Relaxed structures: Si4AsN3O2

The As and N atoms of Si4AsN3O2 were arranged in different patterns on the sites that they share. All patterns used one cell of 20 atoms with 8 of these sites, and the atoms and the lattice relaxed.

Si4AsN3O2 (P1), P1 order with 54% unlike pairs, relaxed in HSE06:
20
Lattice="-0.2618 -5.7183 0.0288 -4.2624 2.673 -5.0352 4.5994 -2.6226 -5.3151" pbc="T T T"
O 0.075 -4.629 -9.835
Si 1.606 -6.61 -7.892
Si -1.203 -0.805 -7.783
O 0.307 -1.397 -7.726
As 1.398 -4.499 -7.153
N 2.913 -1.958 -7.017
N -1.518 0.69 -6.877
Si 3.054 -1.882 -5.256
Si -1.377 0.765 -5.116
Si 1.529 -4.727 -4.935
Si -2.902 -2.079 -4.795
O -0.094 -4.654 -4.66
N 1.918 -6.351 -4.385
N 2.54 -3.355 -4.421
N -1.891 -0.707 -4.282
N -2.513 -3.703 -4.245
Si 1.438 -6.636 -2.717
O 0.138 -1.422 -2.551
Si -1.372 -0.83 -2.607
As 1.229 -4.524 -1.978

Si4AsN3O2 (P1), P1 order with 54% unlike pairs, relaxed in PBEsol:
20
Lattice="-0.2563 -5.7113 0.0302 -4.2799 2.6758 -5.0388 4.6054 -2.6228 -5.3067" pbc="T T T"
O 0.073 -4.595 -9.811
Si 1.604 -6.598 -7.879
Si -1.214 -0.814 -7.777
O 0.3 -1.43 -7.701
As 1.35 -4.469 -7.164
N 2.931 -1.949 -7.015
N -1.512 0.7 -6.881
Si 3.066 -1.88 -5.251
Si -1.377 0.769 -5.117
Si 1.538 -4.722 -4.941
Si -2.904 -2.072 -4.808
O -0.09 -4.622 -4.638
N 1.915 -6.349 -4.385
N 2.563 -3.36 -4.423
N -2.528 -3.7 -4.251
N -1.88 -0.711 -4.289
Si 1.441 -6.624 -2.707
Si -1.376 -0.84 -2.604
O 0.137 -1.456 -2.528
As 1.187 -4.496 -1.991

Si4AsN3O2 (P1), P1 order with 54% unlike pairs, relaxed in r2SCAN:
20
Lattice="-0.2642 -5.7194 0.0281 -4.2583 2.6709 -5.0395 4.5973 -2.6218 -5.3223" pbc="T T T"
O 0.075 -4.62 -9.844
Si 1.604 -6.611 -7.901
Si -1.204 -0.808 -7.79
O 0.307 -1.404 -7.731
As 1.396 -4.501 -7.161
N 2.915 -1.957 -7.026
N -1.513 0.689 -6.884
Si 3.054 -1.882 -5.262
Si -1.374 0.764 -5.121
Si 1.529 -4.728 -4.947
Si -2.899 -2.081 -4.806
O -0.094 -4.645 -4.663
N 1.909 -6.354 -4.393
N 2.543 -3.358 -4.429
N -2.519 -3.708 -4.251
N -1.884 -0.712 -4.288
Si 1.434 -6.635 -2.721
O 0.138 -1.428 -2.55
Si -1.373 -0.832 -2.609
As 1.226 -4.526 -1.98

Si4AsN3O2 (P1), P1 order with 46% unlike pairs, relaxed in HSE06:
20
Lattice="-0.2619 -5.7182 -0.036 -4.6046 2.6296 -5.3071 4.2575 -2.6664 -5.0429" pbc="T T T"
Si 1.023 -6.486 -7.742
Si -1.883 -0.994 -7.551
O -0.259 -1.068 -7.278
N -2.893 -2.367 -7.038
N -2.271 0.629 -6.998
N 1.538 -5.015 -6.906
N 2.16 -2.019 -6.866
Si -3.41 -2.246 -5.363
Si -1.789 0.912 -5.33
Si 1.021 -4.894 -5.231
O -0.489 -4.302 -5.172
Si 2.642 -1.736 -5.198
O 3.942 -6.95 -5.04
As -1.58 -1.2 -4.594
As 2.851 -3.848 -4.462
N -3.095 -3.742 -4.46
N 1.336 -6.39 -4.328
Si 1.196 -6.468 -2.567
Si -1.709 -0.976 -2.376
O -0.086 -1.049 -2.103

Si4AsN3O2 (P1), P1 order with 46% unlike pairs, relaxed in PBEsol:
20
Lattice="-0.2565 -5.7113 -0.0373 -4.6106 2.6298 -5.2988 4.2748 -2.6692 -5.0465" pbc="T T T"
Si 1.031 -6.483 -7.743
Si -1.884 -0.993 -7.557
O -0.255 -1.094 -7.256
N -2.908 -2.355 -7.04
N -2.259 0.634 -6.998
N 1.535 -5.005 -6.914
N 2.183 -2.016 -6.872
Si -3.409 -2.228 -5.354
Si -1.784 0.907 -5.32
Si 1.033 -4.877 -5.228
Si 2.658 -1.743 -5.194
O -0.48 -4.262 -5.15
O 3.963 -6.911 -5.024
As -1.529 -1.223 -4.608
As 2.913 -3.872 -4.482
N -3.11 -3.743 -4.461
N 1.332 -6.392 -4.334
Si 1.199 -6.464 -2.57
Si -1.716 -0.973 -2.385
O -0.087 -1.074 -2.083

Si4AsN3O2 (P1), P1 order with 46% unlike pairs, relaxed in r2SCAN:
20
Lattice="-0.2644 -5.7194 -0.0353 -4.6025 2.6287 -5.3142 4.2535 -2.6643 -5.0473" pbc="T T T"
Si 1.017 -6.486 -7.749
Si -1.885 -0.994 -7.565
O -0.262 -1.077 -7.283
N -2.899 -2.364 -7.048
N -2.265 0.632 -7.008
N 1.529 -5.011 -6.915
N 2.163 -2.015 -6.875
Si -3.409 -2.246 -5.368
Si -1.788 0.91 -5.336
Si 1.019 -4.892 -5.235
O -0.492 -4.297 -5.174
Si 2.64 -1.736 -5.203
O 3.936 -6.943 -5.041
As -1.58 -1.2 -4.598
As 2.848 -3.847 -4.465
N -3.099 -3.744 -4.465
N 1.329 -6.391 -4.332
Si 1.192 -6.468 -2.568
Si -1.711 -0.977 -2.384
O -0.087 -1.059 -2.102

Si4AsN3O2 (P1), P1 order with 42% unlike pairs, relaxed in HSE06:
20
Lattice="0.2584 -5.6991 -0.0713 -4.6678 2.9847 -5.0377 4.7101 -3.1309 -5.1501" pbc="T T T"
O 0.356 -4.768 -10.077
Si -1.389 -1.081 -7.809
Si 1.973 -6.733 -7.721
O 0.169 -1.543 -7.642
As -1.103 -4.612 -7.144
N 2.07 -5.146 -6.959
N 2.706 -2.325 -6.937
N -2.465 -2.022 -6.813
Si 1.739 -4.993 -5.234
Si 3.202 -2.415 -5.239
Si -2.733 -1.88 -5.081
Si -1.251 -4.671 -4.897
O 0.335 -4.398 -4.571
As 1.219 -1.427 -4.577
N 2.936 -3.995 -4.494
N -2.233 -3.368 -4.24
N -1.962 -0.562 -4.216
Si 1.62 -6.525 -2.467
Si -1.703 -0.738 -2.513
O -0.187 -1.064 -1.955

Si4AsN3O2 (P1), P1 order with 42% unlike pairs, relaxed in PBEsol:
20
Lattice="0.2524 -5.6942 -0.074 -4.6712 2.9744 -5.0291 4.7167 -3.1254 -5.1473" pbc="T T T"
O 0.347 -4.744 -10.048
Si -1.387 -1.078 -7.797
Si 1.968 -6.734 -7.716
O 0.169 -1.578 -7.625
As -1.062 -4.584 -7.164
N 2.059 -5.141 -6.959
N 2.721 -2.321 -6.932
N -2.482 -2.015 -6.811
Si 1.732 -4.998 -5.223
Si 3.198 -2.408 -5.227
Si -2.746 -1.881 -5.077
Si -1.254 -4.664 -4.908
O 0.334 -4.37 -4.552
As 1.179 -1.45 -4.587
N 2.947 -4.002 -4.494
N -2.248 -3.371 -4.243
N -1.952 -0.566 -4.22
Si 1.622 -6.525 -2.475
Si -1.696 -0.746 -2.508
O -0.181 -1.087 -1.928

Si4AsN3O2 (P1), P1 order with 42% unlike pairs, relaxed in r2SCAN:
20
Lattice="0.2607 -5.6983 -0.0709 -4.6669 2.9865 -5.0415 4.7109 -3.1319 -5.1549" pbc="T T T"
O 0.356 -4.762 -10.084
Si -1.385 -1.077 -7.817
Si 1.978 -6.734 -7.732
O 0.171 -1.549 -7.651
As -1.093 -4.609 -7.146
N 2.071 -5.148 -6.964
N 2.711 -2.324 -6.946
N -2.466 -2.015 -6.82
Si 1.74 -4.994 -5.236
Si 3.198 -2.414 -5.246
Si -2.733 -1.876 -5.086
Si -1.248 -4.667 -4.901
O 0.338 -4.393 -4.569
As 1.216 -1.428 -4.579
N 2.942 -3.997 -4.499
N -2.232 -3.365 -4.246
N -1.962 -0.559 -4.218
Si 1.626 -6.528 -2.469
Si -1.702 -0.74 -2.513
O -0.184 -1.069 -1.952

Si4AsN3O2 (Cc), P1 order with 31% unlike pairs, relaxed in PBEsol:
{"group": "Cc", "cell": {"a": 11.825, "b": 9.107, "c": 5.588, "beta": 117.79}, "sites": [["As", "4a", 0.3094, 0.3868, 0.3314], ["N", "4a", 0.062, 0.455, 0.4607], ["N", "4a", 0.0978, 0.0132, 0.451], ["N", "4a", 0.3343, 0.0413, 0.467], ["O", "4a", 0.0508, 0.259, 0.1112], ["O", "4a", 0.2532, 0.231, 0.7649], ["Si", "4a", 0.0245, 0.0795, 0.115], ["Si", "4a", 0.2237, 0.3956, 0.6284], ["Si", "4a", 0.2563, 0.0616, 0.666], ["Si", "4a", 0.4992, 0.0729, 0.6154]]}

Si4AsN3O2 (Cc), P1 order with 31% unlike pairs, relaxed in r2SCAN:
{"group": "Cc", "cell": {"a": 11.84, "b": 9.086, "c": 5.593, "beta": 117.82}, "sites": [["As", "4a", 0.3108, 0.3903, 0.3368], ["N", "4a", 0.0622, 0.4557, 0.4604], ["N", "4a", 0.0983, 0.0122, 0.451], ["N", "4a", 0.3348, 0.0396, 0.4682], ["O", "4a", 0.0492, 0.2591, 0.1126], ["O", "4a", 0.2517, 0.2304, 0.7582], ["Si", "4a", 0.0256, 0.0797, 0.116], ["Si", "4a", 0.2229, 0.3953, 0.6273], ["Si", "4a", 0.2565, 0.0607, 0.665], ["Si", "4a", 0.499, 0.0724, 0.6156]]}
